AuGaC2O6 (R-3)

This crystal was built from AuFeC2O6 (R-3; itself made from MnCO3 by substitution) by replacing Fe by Ru, then replacing Ru by Ga.

We optimised the atoms and lattice with plane-wave LDA in VASP, keeping the symmetry. We then ran r2SCAN (VASP) and PBE (Quantum ESPRESSO) on the result. For comparison we relaxed it with the machine-learned potential PET-OMat-S.

Computing times, on virtual CPUs of a shared server
Method | k-points | One run
LDA (VASP) | 8×8×8 | not given
PBE (Quantum ESPRESSO) | 8×8×8 | 5.9 min on 2 CPUs
r2SCAN (VASP) | 8×8×8 | not given
PET-OMat-S | n/a | under 1 s on 1 CPU
One run is the wall time to compute the 10-atom cell from scratch, at fixed geometry with those k-points, plus any analysis of its bands, orbitals and charges, which differs between methods.

A machine-learned potential finds that this structure, once disturbed, distorts and gains at least 45 meV per atom. The formation energy's elemental references include diamond-cubic C.

The crystal is trigonal (R-3). Its primitive cell in POSCAR format:
AuGaC2O6
1.0
2.3363 1.3489 5.4713
-2.3363 1.3489 5.4713
0 -2.6978 5.4713
C O Ga Au
2 6 1 1
Direct
0.233 0.233 0.233
0.767 0.767 0.767
0.4917 0.9442 0.268
0.268 0.4917 0.9442
0.9442 0.268 0.4917
0.5083 0.0558 0.732
0.732 0.5083 0.0558
0.0558 0.732 0.5083
0.5 0.5 0.5
0 0 0

Ga has 6 O at 1.96 Å; Au has 6 O at 2.44 Å; C has 3 O at 1.29 Å.

Property | Method and value
Band gap (eV) | LDA gives 1.35, r2SCAN gives 1.81, PBE gives 1.47
Formation energy (eV/atom) | LDA gives −1.395
Volume per atom (Å³) | LDA gives 10.35, PET-OMat-S gives 11.36
Harmonic-mean electron mass (m_e) | LDA gives 0.789, r2SCAN gives 0.818

In LDA the gap is nearly direct; the valence edge is mainly Au d and O p.

At 0 K, PET-OMat-S finds it unstable against strain.